Relaxed structures: Cd2HgSTe2

In Cd2HgSTe2, every Cd atom was replaced by Mg, Zn or Pb. Each began in the structure of Cd2HgSTe2, and the atoms and the lattice relaxed within its symmetry.

Cd2HgSTe2 (P3m1), relaxed in PBEsol (GPAW):
{"group": "P3m1", "cell": {"a": 4.432, "c": 10.896}, "sites": [["Cd", "1b", "1/3", "2/3", 0], ["Cd", "1c", "2/3", "1/3", 0.3541], ["Hg", "1a", 0, 0, 0.645], ["S", "1a", 0, 0, 0.4108], ["Te", "1b", "1/3", "2/3", 0.7443], ["Te", "1c", "2/3", "1/3", 0.0958]]}

Cd2HgSTe2 (P3m1), relaxed in RPBE (VASP):
{"group": "P3m1", "cell": {"a": 4.599, "c": 11.299}, "sites": [["Cd", "1b", "1/3", "2/3", 0.0001], ["Cd", "1c", "2/3", "1/3", 0.3527], ["Hg", "1a", 0, 0, 0.6461], ["S", "1a", 0, 0, 0.4129], ["Te", "1b", "1/3", "2/3", 0.7435], ["Te", "1c", "2/3", "1/3", 0.0947]]}

Cd2HgSTe2 (P3m1), relaxed in PBE (CP2K):
{"group": "P3m1", "cell": {"a": 4.55, "c": 11.183}, "sites": [["Cd", "1b", "1/3", "2/3", 0.9999], ["Cd", "1c", "2/3", "1/3", 0.3541], ["Hg", "1a", 0, 0, 0.6445], ["S", "1a", 0, 0, 0.4123], ["Te", "1b", "1/3", "2/3", 0.7435], ["Te", "1c", "2/3", "1/3", 0.0956]]}

Mg2HgSTe2 (P3m1), relaxed in PBEsol (GPAW) (doubtful):
{"group": "P3m1", "cell": {"a": 4.389, "c": 10.805}, "sites": [["Hg", "1a", 0, 0, 0.6409], ["Mg", "1b", "1/3", "2/3", 0.0034], ["Mg", "1c", "2/3", "1/3", 0.3579], ["S", "1a", 0, 0, 0.4044], ["Te", "1b", "1/3", "2/3", 0.7447], ["Te", "1c", "2/3", "1/3", 0.0987]]}

Mg2HgSTe2 (P3m1), relaxed in RPBE (VASP):
{"group": "P3m1", "cell": {"a": 4.496, "c": 11.11}, "sites": [["Hg", "1a", 0, 0, 0.6418], ["Mg", "1b", "1/3", "2/3", 0.0046], ["Mg", "1c", "2/3", "1/3", 0.3546], ["S", "1a", 0, 0, 0.4045], ["Te", "1b", "1/3", "2/3", 0.7472], ["Te", "1c", "2/3", "1/3", 0.0972]]}

Mg2HgSTe2 (P3m1), relaxed in r2SCAN (VASP):
{"group": "P3m1", "cell": {"a": 4.408, "c": 10.883}, "sites": [["Hg", "1a", 0, 0, 0.641], ["Mg", "1b", "1/3", "2/3", 0.0041], ["Mg", "1c", "2/3", "1/3", 0.3562], ["S", "1a", 0, 0, 0.4043], ["Te", "1b", "1/3", "2/3", 0.7464], ["Te", "1c", "2/3", "1/3", 0.098]]}

Zn2HgSTe2 (P3m1), relaxed in PBEsol (GPAW):
{"group": "P3m1", "cell": {"a": 4.22, "c": 10.504}, "sites": [["Hg", "1a", 0, 0, 0.6392], ["S", "1a", 0, 0, 0.3994], ["Te", "1b", "1/3", "2/3", 0.7612], ["Te", "1c", "2/3", "1/3", 0.0953], ["Zn", "1b", "1/3", "2/3", 0.0091], ["Zn", "1c", "2/3", "1/3", 0.3458]]}

Zn2HgSTe2 (P3m1), relaxed in RPBE (VASP):
{"group": "P3m1", "cell": {"a": 4.373, "c": 10.84}, "sites": [["Hg", "1a", 0, 0, 0.6412], ["S", "1a", 0, 0, 0.4015], ["Te", "1b", "1/3", "2/3", 0.76], ["Te", "1c", "2/3", "1/3", 0.0943], ["Zn", "1b", "1/3", "2/3", 0.0086], ["Zn", "1c", "2/3", "1/3", 0.3443]]}

Zn2HgSTe2 (P3m1), relaxed in PBE (CP2K):
{"group": "P3m1", "cell": {"a": 4.319, "c": 10.746}, "sites": [["Hg", "1a", 0, 0, 0.6387], ["S", "1a", 0, 0, 0.4], ["Te", "1b", "1/3", "2/3", 0.7606], ["Te", "1c", "2/3", "1/3", 0.0956], ["Zn", "1b", "1/3", "2/3", 0.0092], ["Zn", "1c", "2/3", "1/3", 0.346]]}

Pb2HgSTe2 (P3m1), unstable to distortion according to a learned potential, relaxed in RPBE (VASP):
{"group": "P3m1", "cell": {"a": 4.739, "c": 13.019}, "sites": [["Hg", "1a", 0, 0, 0.6451], ["Pb", "1b", "1/3", "2/3", 0.9862], ["Pb", "1c", "2/3", "1/3", 0.3637], ["S", "1a", 0, 0, 0.433], ["Te", "1b", "1/3", "2/3", 0.7176], ["Te", "1c", "2/3", "1/3", 0.1043]]}

Pb2HgSTe2 (P3m1), unstable to distortion according to a learned potential, relaxed in r2SCAN (VASP):
{"group": "P3m1", "cell": {"a": 4.592, "c": 12.881}, "sites": [["Hg", "1a", 0, 0, 0.6441], ["Pb", "1b", "1/3", "2/3", 0.9831], ["Pb", "1c", "2/3", "1/3", 0.3626], ["S", "1a", 0, 0, 0.4368], ["Te", "1b", "1/3", "2/3", 0.7175], ["Te", "1c", "2/3", "1/3", 0.1058]]}

Pb2HgSTe2 (P3m1), unstable to distortion according to a learned potential, relaxed in PBE (CP2K):
{"group": "P3m1", "cell": {"a": 4.669, "c": 12.892}, "sites": [["Hg", "1a", 0, 0, 0.6431], ["Pb", "1b", "1/3", "2/3", 0.9851], ["Pb", "1c", "2/3", "1/3", 0.3631], ["S", "1a", 0, 0, 0.4343], ["Te", "1b", "1/3", "2/3", 0.7188], ["Te", "1c", "2/3", "1/3", 0.1055]]}

Pb2HgSTe2 (P3m1), held on the lattice of Cd2HgSTe2, relaxed in PBEsol (GPAW):
{"group": "P3m1", "cell": {"a": 4.432, "c": 10.896}, "sites": [["Hg", "1a", 0, 0, 0.6119], ["Pb", "1b", "1/3", "2/3", 0.0035], ["Pb", "1c", "2/3", "1/3", 0.4357], ["S", "1a", 0, 0, 0.3535], ["Te", "1b", "1/3", "2/3", 0.7025], ["Te", "1c", "2/3", "1/3", 0.143]]}

Pb2HgSTe2 (P3m1), held on the lattice of Cd2HgSTe2, relaxed in RPBE (VASP):
{"group": "P3m1", "cell": {"a": 4.599, "c": 11.299}, "sites": [["Hg", "1a", 0, 0, 0.6153], ["Pb", "1b", "1/3", "2/3", 0.0037], ["Pb", "1c", "2/3", "1/3", 0.4267], ["S", "1a", 0, 0, 0.3672], ["Te", "1b", "1/3", "2/3", 0.7003], ["Te", "1c", "2/3", "1/3", 0.1368]]}

Pb2HgSTe2 (P3m1), held on the lattice of Cd2HgSTe2, relaxed in r2SCAN (VASP):
{"group": "P3m1", "cell": {"a": 4.488, "c": 11.003}, "sites": [["Hg", "1a", 0, 0, 0.6132], ["Pb", "1b", "1/3", "2/3", 0.0028], ["Pb", "1c", "2/3", "1/3", 0.4322], ["S", "1a", 0, 0, 0.3609], ["Te", "1b", "1/3", "2/3", 0.7005], ["Te", "1c", "2/3", "1/3", 0.1404]]}

Pb2HgSTe2 (P3m1), held on the lattice of Cd2HgSTe2, relaxed in PBE (CP2K):
{"group": "P3m1", "cell": {"a": 4.55, "c": 11.183}, "sites": [["Hg", "1a", 0, 0, 0.6122], ["Pb", "1b", "1/3", "2/3", 0.0044], ["Pb", "1c", "2/3", "1/3", 0.431], ["S", "1a", 0, 0, 0.3607], ["Te", "1b", "1/3", "2/3", 0.7025], ["Te", "1c", "2/3", "1/3", 0.1391]]}
